Crystal record: BeHgZn3Se5 (Imm2)

This crystal was modelled from BeHgZn3Te5 (Imm2; itself made from ZnTe by substitution) by replacing Te by Se.

How was it computed?
We optimised the atoms and lattice with plane-wave PBEsol in VASP, keeping the symmetry. We then ran the hybrid HSE06 (VASP) on the result. For comparison we relaxed it with the machine-learned potential PET-OMAD-S.

Computing times, on virtual CPUs of a shared Intel Xeon server
Method | k-points | One run
PBEsol (VASP) | 6×6×6 | 3 min on 2 CPUs
r2SCAN (VASP) | 6×6×6 | 4.6 min on 16 CPUs
SCAN+rVV10 (VASP) | 6×6×6 | 4.8 min on 16 CPUs
HSE06 (VASP) | 4×4×4 | 19 min on 16 CPUs
PET-OMAD-S | n/a | under 1 s on 1 CPU
One run is the wall time to compute the 10-atom cell from scratch, at fixed geometry with those k-points, plus any analysis of its bands, orbitals and charges, which differs between methods.

Spin-orbit coupling is left out of the properties listed below, though the crystal holds Hg.

What does the calculation predict?
Property | PBEsol | HSE06 | PET-OMAD-S
Band gap (eV) | 0.80 | 1.88 | n/a
Formation energy (eV/atom) | −0.565 | n/a | −0.577
Volume per atom (Å³) | 22.43 | n/a | 22.35
Bulk modulus (GPa) | 65 | n/a | 62
Harmonic-mean electron mass (m_e) | 0.090 | n/a | n/a

In PBEsol the gap is direct; the valence edge is mainly Se p; the conduction edge is mainly Se s and Zn s. The hybrid DD-r2SCANH in the program VASP has no result, as it needs a permittivity, and no sound one was reached.

What is known of its stability?
At 0 K, PBEsol finds no imaginary vibration at the zone centre.

Where are the atoms?
The crystal is orthorhombic (Imm2). Its primitive cell in POSCAR format:
BeHgZn3Se5
1.0
0 -3.957 0
-3.9571 0 0
1.9786 -1.9785 -14.3245
Be Zn Se Hg
1 3 5 1
Direct
0.4979 0.5021 0.0042
0.0887 0.9113 0.8227
0.3079 0.6921 0.3842
0.9073 0.0927 0.1854
0.6377 0.8623 0.7246
0.2588 0.2412 0.4824
0.8576 0.6424 0.2847
0.4573 0.0427 0.0854
0.0385 0.4615 0.923
0.6983 0.3017 0.6035